Monoclinic In6As5P from first principles

This crystal was built from InAs (F-43m) by replacing 16.7% of the As by P in an ordered pattern.

How was it computed?
The geometry is from PBE (our DFT code, 420 eV cutoff) under symmetry constraints. Single-point runs followed with the hybrid HSE06 (VASP). Values from the machine-learned potential PET-OMat-S follow a separate relaxation.

Computing times, on virtual CPUs of a shared Intel Xeon (Granite Rapids) server
Method | k-points | One run
PBE (our DFT code) | 4×4×4 | 4.2 min on 1 CPU
MS2 (VASP) | 4×4×4 | not given
HSE06 (VASP) | 2×2×2 | not given
PET-OMat-S | n/a | under 1 s on 1 CPU
One run is the wall time to compute the 12-atom cell from scratch, at fixed geometry with those k-points, plus any analysis of its bands, orbitals and charges, which differs between methods.

The formation energy's elemental references include orthorhombic P.

What does the calculation predict?
Band gap (eV): PBE gives 0.00, HSE06 gives 0.34
Formation energy (eV/atom): PBE gives −0.239, PET-OMat-S gives −0.232
Volume per atom (Å³): PBE gives 29.06, PET-OMat-S gives 29.11
Bulk modulus (GPa): PBE gives 50, PET-OMat-S gives 49

It has no band gap in PBE.

What is known of its stability?
At 0 K, PBE finds no imaginary vibration at the zone centre.

Where are the atoms?
data_In6As5P
_symmetry_space_group_name_H-M 'Cm'
_symmetry_Int_Tables_number 8
_cell_length_a 7.529
_cell_length_b 13.044
_cell_length_c 7.531
_cell_angle_alpha 90
_cell_angle_beta 109.46
_cell_angle_gamma 90
loop_
_atom_site_label
_atom_site_fract_x
_atom_site_fract_y
_atom_site_fract_z
P1 0.0002 0 0.9998
As1 0.5 0.1672 0.0006
As2 0.4995 0.3345 0.4996
As3 0.5005 0 0.4994
In1 0.8777 0 0.6334
In2 0.375 0.1668 0.6246
In3 0.3776 0.3377 0.1228
In4 0.3672 0 0.1221